Relaxed structures: BAlNP

In BAlNP, every P atom was replaced by As or Sb. Each began in the structure of BAlNP, and the atoms and the lattice relaxed within its symmetry.

BAlNAs (Pmc21), held on the lattice of BAlNP, relaxed in PBEsol (VASP):
{"group": "Pmc2_1", "cell": {"a": 3.223, "b": 5.718, "c": 5.0}, "sites": [["Al", "2b", 0.5, 0.2331, 0.5658], ["As", "2b", 0.5, 0.189, 0.0931], ["B", "2a", 0, 0.3857, 0.9557], ["N", "2a", 0, 0.3931, 0.6355]]}
